Relaxed structures: BaZrO3

A uniaxial stress strained BaZrO3 along [111]. Positive strain is tensile. The atoms and the rest of the lattice relaxed, so that the only stress is the imposed one.

BaZrO3 (Pm-3m), -2% uniaxial strain along [111], relaxed in PBEsol (ABINIT):
{"group": "R-3m", "cell": {"a": 5.948, "c": 7.1}, "sites": [["Ba", "3b", 0, 0, 0.5], ["O", "9d", 0, 0.5, 0.5], ["Zr", "3a", 0, 0, 0]]}

BaZrO3 (Pm-3m), -1% uniaxial strain along [111], relaxed in PBEsol (ABINIT):
{"group": "R-3m", "cell": {"a": 5.932, "c": 7.172}, "sites": [["Ba", "3b", 0, 0, 0.5], ["O", "9d", 0, 0.5, 0.5], ["Zr", "3a", 0, 0, 0]]}

BaZrO3 (Pm-3m), +1% uniaxial strain along [111], relaxed in PBEsol (ABINIT):
{"group": "R-3m", "cell": {"a": 5.899, "c": 7.317}, "sites": [["Ba", "3b", 0, 0, 0.5], ["O", "9d", 0, 0.5, 0.5], ["Zr", "3a", 0, 0, 0]]}

BaZrO3 (Pm-3m), +2% uniaxial strain along [111], relaxed in PBEsol (ABINIT):
{"group": "R-3m", "cell": {"a": 5.883, "c": 7.389}, "sites": [["Ba", "3b", 0, 0, 0.5], ["O", "9d", 0, 0.5, 0.5], ["Zr", "3a", 0, 0, 0]]}

BaZrO3 (Pm-3m), +2% uniaxial strain along [111], other dimensions held, relaxed in PBEsol (ABINIT):
{"group": "R-3m", "cell": {"a": 5.915, "c": 7.389}, "sites": [["Ba", "3b", 0, 0, 0.5], ["O", "9d", 0, 0.5, 0.5], ["Zr", "3a", 0, 0, 0]]}
